Relaxed structures: In2PSb

One point defect at a time was put into In2PSb: In vacancy (next to 2 P and 2 Sb); In vacancy (next to 1 P and 3 Sb); Sb vacancy (site 2 of 2). The perfect cell has 32 atoms. Its lattice was held, and the atoms relaxed.

In2PSb (Ima2), relaxed in PBEsol:
{"group": "Ima2", "cell": {"a": 8.756, "b": 8.783, "c": 12.399}, "sites": [["In", "4b", 0.25, 0.5101, 0.257], ["In", "4b", 0.25, 0.5158, 0.7419], ["In", "8c", 0.0122, 0.7357, 0.5], ["P", "4a", 0, 0, 0.8749], ["P", "4b", 0.25, 0.7467, 0.1243], ["Sb", "4a", 0, 0, 0.3764], ["Sb", "4b", 0.25, 0.2497, 0.6254]]}

A neutral In vacancy (next to 2 P and 2 Sb) in In2PSb (Ima2), 32-atom cell, relaxed in r2SCAN:
31
Lattice="-8.8058 0 0 0 -8.8294 0 0 0 12.4681" pbc="T T T"
In -4.373 -6.824 0
In -4.454 -2.133 0.069
Sb -1.778 -2.434 1.108
P -2.235 -6.682 1.515
P -6.56 -2.344 1.543
Sb -6.667 -6.668 1.588
In -2.035 -0.038 2.812
In -6.554 -0.265 2.946
In -2.143 -4.51 3.09
In -6.52 -4.334 3.198
P -8.778 -4.43 4.644
Sb -4.279 -0.039 4.613
P -4.326 -4.409 4.655
Sb -8.742 -0.027 4.682
In -4.288 -6.469 6.236
In -0.129 -6.48 6.229
In -8.752 -2.367 6.234
In -4.524 -2.344 6.245
P -2.205 -6.581 7.814
Sb -2.23 -2.184 7.846
P -6.657 -2.09 7.785
Sb -6.649 -6.498 7.871
In -2.188 -4.52 9.372
In -6.787 -4.078 9.388
In -2.201 -8.671 9.461
In -6.73 -0.008 9.517
P -0.106 -8.822 10.946
Sb -4.5 -4.455 10.941
P -4.446 -0.056 10.905
Sb -0.191 -4.041 11.368
In -0.166 -6.729 12.402

A neutral In vacancy (next to 2 P and 2 Sb) in In2PSb (Ima2), 32-atom cell, relaxed in PBEsol:
31
Lattice="-8.7559 0 0 0 -8.7826 0 0 0 12.3995" pbc="T T T"
In -4.423 -2.115 0.099
Sb -1.735 -2.378 1.094
P -2.224 -6.619 1.498
P -6.593 -2.364 1.478
Sb -6.641 -6.64 1.575
In -2.046 -0.018 2.789
In -6.538 -0.296 2.899
In -2.138 -4.451 3.06
In -6.496 -4.31 3.177
P -8.736 -4.405 4.614
P -4.309 -4.383 4.621
Sb -4.276 -0.033 4.578
Sb -8.701 -0.023 4.652
In -4.262 -6.431 6.204
In -0.128 -6.442 6.196
In -8.709 -2.356 6.2
In -4.502 -2.333 6.207
P -6.621 -2.071 7.736
P -2.187 -6.552 7.782
Sb -6.607 -6.48 7.838
Sb -2.223 -2.184 7.814
In -2.1 -4.509 9.348
In -6.727 -4.061 9.32
In -2.191 -8.633 9.42
In -6.707 -0.024 9.486
Sb -4.44 -4.419 10.88
P -4.426 -0.063 10.851
P -0.122 -0.056 10.929
Sb -0.111 -3.98 11.346
In -0.175 -6.692 12.307
In -4.351 -6.782 12.394

A neutral In vacancy (next to 1 P and 3 Sb) in In2PSb (Ima2), 32-atom cell, relaxed in r2SCAN:
31
Lattice="-8.8058 0 0 0 -8.8294 0 0 0 12.4681" pbc="T T T"
In -4.387 -6.87 0.147
In -0.015 -6.87 0.147
In -8.621 -2.145 0.072
In -4.588 -2.145 0.072
P -2.201 -6.577 1.579
Sb -2.201 -2.153 1.552
P -6.604 -2.204 1.66
Sb -6.604 -7.095 2.108
In -2.201 -8.645 3.09
In -6.604 -4.368 3.135
In -2.201 -4.434 3.2
Sb -8.487 -8.658 4.375
Sb -4.721 -8.658 4.375
P -8.795 -4.356 4.659
P -4.413 -4.356 4.659
In -8.628 -2.193 6.096
In -4.58 -2.193 6.096
In -4.301 -6.487 6.165
In -0.102 -6.487 6.165
P -2.201 -6.662 7.736
Sb -2.201 -2.134 7.682
Sb -6.604 -6.601 7.777
P -6.604 -2.13 7.763
In -2.201 -4.552 9.225
In -6.604 -4.246 9.248
In -2.201 -8.74 9.454
In -6.604 -0.055 9.451
P -8.793 -0.057 10.945
P -4.415 -0.057 10.945
Sb -8.786 -4.503 10.978
Sb -4.423 -4.503 10.978

A neutral In vacancy (next to 1 P and 3 Sb) in In2PSb (Ima2), 32-atom cell, relaxed in PBEsol:
31
Lattice="-8.7559 0 0 0 -8.7826 0 0 0 12.3995" pbc="T T T"
In -8.561 -2.101 0.087
In -4.573 -2.101 0.087
In -4.362 -6.829 0.153
In -0.016 -6.829 0.153
P -2.189 -6.556 1.585
Sb -2.189 -2.136 1.562
P -6.567 -2.12 1.702
Sb -6.567 -7.059 2.064
In -2.189 -8.596 3.13
In -6.567 -4.343 3.103
In -2.189 -4.428 3.185
Sb -8.362 -8.644 4.321
Sb -4.772 -8.644 4.321
P -8.74 -4.354 4.625
P -4.394 -4.354 4.625
In -4.279 -6.482 6.116
In -0.099 -6.482 6.116
In -8.58 -2.195 6.051
In -4.554 -2.195 6.051
Sb -2.189 -2.125 7.627
Sb -6.567 -6.563 7.74
P -2.189 -6.638 7.684
P -6.567 -2.109 7.716
In -2.189 -4.523 9.157
In -6.567 -4.202 9.196
In -2.189 -8.695 9.399
In -6.567 -0.055 9.407
Sb -8.742 -4.464 10.934
Sb -4.392 -4.464 10.934
P -8.748 -0.047 10.882
P -4.386 -0.047 10.882

A neutral Sb vacancy (site 2 of 2) in In2PSb (Ima2), 32-atom cell, relaxed in r2SCAN:
31
Lattice="-8.8058 0 0 0 -8.8294 0 0 0 12.4681" pbc="T T T"
P -2.201 -6.563 1.495
Sb -6.604 -6.614 1.592
P -6.604 -2.198 1.584
Sb -2.201 -2.153 1.57
In -2.201 -8.567 3.122
In -6.604 -0.107 3.097
In -2.201 -4.493 3.202
In -6.604 -4.29 3.216
P -8.799 -4.339 4.684
P -4.41 -4.339 4.684
Sb -8.761 -8.591 4.838
Sb -4.448 -8.591 4.838
In -8.735 -2.215 6.187
In -4.474 -2.215 6.187
In -8.725 -6.231 6.542
In -4.483 -6.231 6.542
P -6.604 -2.342 7.695
Sb -2.201 -2.262 7.812
P -2.201 -6.582 7.856
In -6.604 -4.902 8.499
In -2.201 -8.755 9.362
In -2.201 -4.553 9.415
In -6.604 -0.622 9.639
Sb -8.567 -4.496 10.725
Sb -4.642 -4.496 10.725
P -4.398 -0.041 10.896
P -0.005 -0.041 10.896
In -4.338 -6.717 12.431
In -0.065 -6.717 12.431
In -8.666 -2.191 12.435
In -4.543 -2.191 12.435

A neutral Sb vacancy (site 2 of 2) in In2PSb (Ima2), 32-atom cell, relaxed in PBEsol:
31
Lattice="-8.7559 0 0 0 -8.7826 0 0 0 12.3995" pbc="T T T"
P -2.189 -6.516 1.481
Sb -6.567 -6.585 1.593
P -6.567 -2.194 1.572
Sb -2.189 -2.141 1.558
In -2.189 -8.515 3.096
In -6.567 -0.121 3.083
In -2.189 -4.468 3.189
In -6.567 -4.267 3.201
P -8.748 -4.312 4.661
P -4.386 -4.312 4.661
Sb -8.714 -8.543 4.813
Sb -4.419 -8.543 4.813
In -8.684 -2.202 6.162
In -4.45 -2.202 6.162
In -8.67 -6.197 6.499
In -4.463 -6.197 6.499
P -6.567 -2.337 7.664
P -2.189 -6.551 7.809
Sb -2.189 -2.268 7.782
In -6.567 -4.896 8.43
In -2.189 -8.712 9.309
In -2.189 -4.546 9.385
In -6.567 -0.603 9.583
Sb -8.489 -4.469 10.658
Sb -4.644 -4.469 10.658
P -4.369 -0.033 10.837
P -0.009 -0.033 10.837
In -4.316 -6.677 12.361
In -0.062 -6.677 12.361
In -8.613 -2.174 12.359
In -4.521 -2.174 12.359
